Relaxed structures: ZnCdO2

Biaxial strain was applied to ZnCdO2 in the (100) plane. Positive strain is tensile. Indices refer to the conventional cell of the ordered crystal (P4/mmm). On the cubic axes of the simpler crystal in which Cd and Zn aren't told apart, (100) is of the type {110}. The atoms and the rest of the lattice relaxed, so that the only stress is the imposed one.

ZnCdO2 (P4/mmm), relaxed in rev-vdW-DF2+U (VASP):
{"group": "P4/mmm", "cell": {"a": 3.202, "c": 4.509}, "sites": [["Cd", "1a", 0, 0, 0], ["O", "1b", 0, 0, 0.5], ["O", "1c", 0.5, 0.5, 0], ["Zn", "1d", 0.5, 0.5, 0.5]]}

ZnCdO2 (P4/mmm), relaxed in SCAN (VASP):
{"group": "P4/mmm", "cell": {"a": 3.206, "c": 4.514}, "sites": [["Cd", "1a", 0, 0, 0], ["O", "1b", 0, 0, 0.5], ["O", "1c", 0.5, 0.5, 0], ["Zn", "1d", 0.5, 0.5, 0.5]]}

ZnCdO2 (P4/mmm), +1.2% biaxial strain in the (100) plane, relaxed in r2SCAN (our DFT code):
{"group": "Pmmm", "cell": {"a": 3.165, "b": 3.24, "c": 4.569}, "sites": [["Cd", "1a", 0, 0, 0], ["O", "1c", 0, 0, 0.5], ["O", "1f", 0.5, 0.5, 0], ["Zn", "1h", 0.5, 0.5, 0.5]]}

ZnCdO2 (P4/mmm), +1.2% biaxial strain in the (100) plane, relaxed in PBEsol (our DFT code):
{"group": "Pmmm", "cell": {"a": 3.156, "b": 3.233, "c": 4.558}, "sites": [["Cd", "1a", 0, 0, 0], ["O", "1c", 0, 0, 0.5], ["O", "1f", 0.5, 0.5, 0], ["Zn", "1h", 0.5, 0.5, 0.5]]}

ZnCdO2 (P4/mmm), +1.2% biaxial strain in the (100) plane, relaxed in rev-vdW-DF2+U (VASP):
{"group": "Pmmm", "cell": {"a": 3.166, "b": 3.24, "c": 4.564}, "sites": [["Cd", "1a", 0, 0, 0], ["O", "1c", 0, 0, 0.5], ["O", "1f", 0.5, 0.5, 0], ["Zn", "1h", 0.5, 0.5, 0.5]]}

ZnCdO2 (P4/mmm), +1.2% biaxial strain in the (100) plane, relaxed in SCAN (VASP):
{"group": "Pmmm", "cell": {"a": 3.17, "b": 3.244, "c": 4.568}, "sites": [["Cd", "1a", 0, 0, 0], ["O", "1c", 0, 0, 0.5], ["O", "1f", 0.5, 0.5, 0], ["Zn", "1h", 0.5, 0.5, 0.5]]}

ZnCdO2 (P4/mmm), +1.2% biaxial strain in the (100) plane, relaxed in LDA (SIESTA):
{"group": "Pmmm", "cell": {"a": 3.125, "b": 3.199, "c": 4.516}, "sites": [["Cd", "1a", 0, 0, 0], ["O", "1c", 0, 0, 0.5], ["O", "1f", 0.5, 0.5, 0], ["Zn", "1h", 0.5, 0.5, 0.5]]}

ZnCdO2 (P4/mmm), +2.4% biaxial strain in the (100) plane, relaxed in r2SCAN (our DFT code):
{"group": "Pmmm", "cell": {"a": 3.131, "b": 3.278, "c": 4.623}, "sites": [["Cd", "1a", 0, 0, 0], ["O", "1c", 0, 0, 0.5], ["O", "1f", 0.5, 0.5, 0], ["Zn", "1h", 0.5, 0.5, 0.5]]}

ZnCdO2 (P4/mmm), +2.4% biaxial strain in the (100) plane, relaxed in PBEsol (our DFT code):
{"group": "Pmmm", "cell": {"a": 3.12, "b": 3.271, "c": 4.612}, "sites": [["Cd", "1a", 0, 0, 0], ["O", "1c", 0, 0, 0.5], ["O", "1f", 0.5, 0.5, 0], ["Zn", "1h", 0.5, 0.5, 0.5]]}

ZnCdO2 (P4/mmm), +2.4% biaxial strain in the (100) plane, relaxed in rev-vdW-DF2+U (VASP):
{"group": "Pmmm", "cell": {"a": 3.134, "b": 3.279, "c": 4.618}, "sites": [["Cd", "1a", 0, 0, 0], ["O", "1c", 0, 0, 0.5], ["O", "1f", 0.5, 0.5, 0], ["Zn", "1h", 0.5, 0.5, 0.5]]}

ZnCdO2 (P4/mmm), +2.4% biaxial strain in the (100) plane, relaxed in SCAN (VASP):
{"group": "Pmmm", "cell": {"a": 3.133, "b": 3.283, "c": 4.622}, "sites": [["Cd", "1a", 0, 0, 0], ["O", "1c", 0, 0, 0.5], ["O", "1f", 0.5, 0.5, 0], ["Zn", "1h", 0.5, 0.5, 0.5]]}

ZnCdO2 (P4/mmm), +2.4% biaxial strain in the (100) plane, relaxed in LDA (SIESTA):
{"group": "Pmmm", "cell": {"a": 3.09, "b": 3.237, "c": 4.57}, "sites": [["Cd", "1a", 0, 0, 0], ["O", "1c", 0, 0, 0.5], ["O", "1f", 0.5, 0.5, 0], ["Zn", "1h", 0.5, 0.5, 0.5]]}

ZnCdO2 (P4/mmm), +3.6% biaxial strain in the (100) plane, relaxed in r2SCAN (our DFT code):
{"group": "Pmmm", "cell": {"a": 3.1, "b": 3.317, "c": 4.677}, "sites": [["Cd", "1a", 0, 0, 0], ["O", "1c", 0, 0, 0.5], ["O", "1f", 0.5, 0.5, 0], ["Zn", "1h", 0.5, 0.5, 0.5]]}

ZnCdO2 (P4/mmm), +3.6% biaxial strain in the (100) plane, relaxed in PBEsol (our DFT code):
{"group": "Pmmm", "cell": {"a": 3.088, "b": 3.309, "c": 4.666}, "sites": [["Cd", "1a", 0, 0, 0], ["O", "1c", 0, 0, 0.5], ["O", "1f", 0.5, 0.5, 0], ["Zn", "1h", 0.5, 0.5, 0.5]]}

ZnCdO2 (P4/mmm), +3.6% biaxial strain in the (100) plane, relaxed in rev-vdW-DF2+U (VASP):
{"group": "Pmmm", "cell": {"a": 3.104, "b": 3.317, "c": 4.672}, "sites": [["Cd", "1a", 0, 0, 0], ["O", "1c", 0, 0, 0.5], ["O", "1f", 0.5, 0.5, 0], ["Zn", "1h", 0.5, 0.5, 0.5]]}

ZnCdO2 (P4/mmm), +3.6% biaxial strain in the (100) plane, relaxed in SCAN (VASP):
{"group": "Pmmm", "cell": {"a": 3.104, "b": 3.321, "c": 4.676}, "sites": [["Cd", "1a", 0, 0, 0], ["O", "1c", 0, 0, 0.5], ["O", "1f", 0.5, 0.5, 0], ["Zn", "1h", 0.5, 0.5, 0.5]]}

ZnCdO2 (P4/mmm), +3.6% biaxial strain in the (100) plane, relaxed in LDA (SIESTA):
{"group": "Pmmm", "cell": {"a": 3.058, "b": 3.275, "c": 4.623}, "sites": [["Cd", "1a", 0, 0, 0], ["O", "1c", 0, 0, 0.5], ["O", "1f", 0.5, 0.5, 0], ["Zn", "1h", 0.5, 0.5, 0.5]]}

ZnCdO2 (P4/mmm), +3.6% biaxial strain in the (100) plane, other dimensions held, relaxed in r2SCAN (our DFT code):
{"group": "Pmmm", "cell": {"a": 3.201, "b": 3.317, "c": 4.677}, "sites": [["Cd", "1a", 0, 0, 0], ["O", "1c", 0, 0, 0.5], ["O", "1f", 0.5, 0.5, 0], ["Zn", "1h", 0.5, 0.5, 0.5]]}

ZnCdO2 (P4/mmm), +3.6% biaxial strain in the (100) plane, other dimensions held, relaxed in PBEsol (our DFT code):
{"group": "Pmmm", "cell": {"a": 3.194, "b": 3.309, "c": 4.666}, "sites": [["Cd", "1a", 0, 0, 0], ["O", "1c", 0, 0, 0.5], ["O", "1f", 0.5, 0.5, 0], ["Zn", "1h", 0.5, 0.5, 0.5]]}

ZnCdO2 (P4/mmm), +3.6% biaxial strain in the (100) plane, other dimensions held, relaxed in rev-vdW-DF2+U (VASP):
{"group": "Pmmm", "cell": {"a": 3.202, "b": 3.317, "c": 4.672}, "sites": [["Cd", "1a", 0, 0, 0], ["O", "1c", 0, 0, 0.5], ["O", "1f", 0.5, 0.5, 0], ["Zn", "1h", 0.5, 0.5, 0.5]]}

ZnCdO2 (P4/mmm), +3.6% biaxial strain in the (100) plane, other dimensions held, relaxed in SCAN (VASP):
{"group": "Pmmm", "cell": {"a": 3.206, "b": 3.321, "c": 4.676}, "sites": [["Cd", "1a", 0, 0, 0], ["O", "1c", 0, 0, 0.5], ["O", "1f", 0.5, 0.5, 0], ["Zn", "1h", 0.5, 0.5, 0.5]]}

ZnCdO2 (P4/mmm), +3.6% biaxial strain in the (100) plane, other dimensions held, relaxed in LDA (SIESTA):
{"group": "Pmmm", "cell": {"a": 3.161, "b": 3.275, "c": 4.623}, "sites": [["Cd", "1a", 0, 0, 0], ["O", "1c", 0, 0, 0.5], ["O", "1f", 0.5, 0.5, 0], ["Zn", "1h", 0.5, 0.5, 0.5]]}
